Trigonal CaBi2ZrO6 from first principles

This crystal was modelled from CaLa2ZrO6 (R-3) by replacing La by Bi.

How was it computed?
Our DFT code relaxed the cell in PBEsol, with our DFT code's soft PAW datasets, plane waves to 420 eV, Gaussian smearing of 0.1 eV. That geometry also served for the hybrid HSE06 (VASP). A copy was also relaxed with the machine-learned potential MACE-MPA-0.

Computing times, on virtual CPUs of a shared AMD EPYC server
Method | k-points | One run
PBEsol (our DFT code) | 7×7×7 | 18 s on 1 CPU
r2SCAN (our DFT code) | 7×7×7 | 38 s on 1 CPU
HSE06 (VASP) | 6×6×6 | not given
HISS (our DFT code) | 7×7×7 | 2.1 min on 16 CPUs
HSE06+BSE (VASP) | 5×5×5 | not given
MACE-MPA-0 | n/a | under 1 s on 1 CPU
One run is the wall time to compute the 10-atom cell from scratch, at fixed geometry with those k-points, plus any analysis of its bands, orbitals and charges, which differs between methods. HSE06 (VASP) takes its exact exchange from every second k-point along each axis. The time of a method with +BSE in its name includes its semilocal bands and screening, but not the run whose gap it borrows.

Spin-orbit coupling is left out of the properties listed below, though the crystal holds Bi.

What does the calculation predict?
Property | Method and value
Band gap (eV) | PBEsol gives 2.54, HSE06 gives 3.72
Formation energy (eV/atom) | PBEsol gives −2.257, MACE-MPA-0 gives −2.356
Volume per atom (Å³) | PBEsol gives 15.09, MACE-MPA-0 gives 15.91
Bulk modulus (GPa) | PBEsol gives 85, MACE-MPA-0 gives 87
Harmonic-mean electron mass (m_e) | PBEsol gives 0.588
Harmonic-mean hole mass (m_e) | PBEsol gives 1.39

In PBEsol the gap is indirect; the valence edge is mainly O p; the conduction edge is mainly Bi p and O p. Excitons were added by the Bethe-Salpeter equation (HSE06+BSE, in VASP), on PBEsol bands moved rigidly to the gap of HSE06. The equation's k-mesh and limited bands can put its refractive index 5% off, or 10% near the absorption edge. HSE06's gap is often 1 to 3 eV too narrow in a wide-gap crystal, and about 1 eV in a thin film, which puts the excitons too low by as much, and an index up to 15% too high. In HSE06+BSE, the mean refractive index at 589 nm is 2.50.

What is known of its stability?
At 0 K, PBEsol finds no imaginary vibration at the zone centre.

Where are the atoms?
data_CaBi2ZrO6
_symmetry_space_group_name_H-M 'R-3'
_symmetry_Int_Tables_number 148
_cell_length_a 6.017
_cell_length_b 6.017
_cell_length_c 14.438
_cell_angle_alpha 90
_cell_angle_beta 90
_cell_angle_gamma 120
loop_
_atom_site_label
_atom_site_fract_x
_atom_site_fract_y
_atom_site_fract_z
O1 0.0506 0.4205 0.2612
Ca1 0 0 0
Zr1 0 0 0.5
Bi1 0 0 0.2873

Ca has 6 O at 2.34 Å; Zr has 6 O at 2.10 Å; Bi has 6 O at 2.34 to 2.42 Å.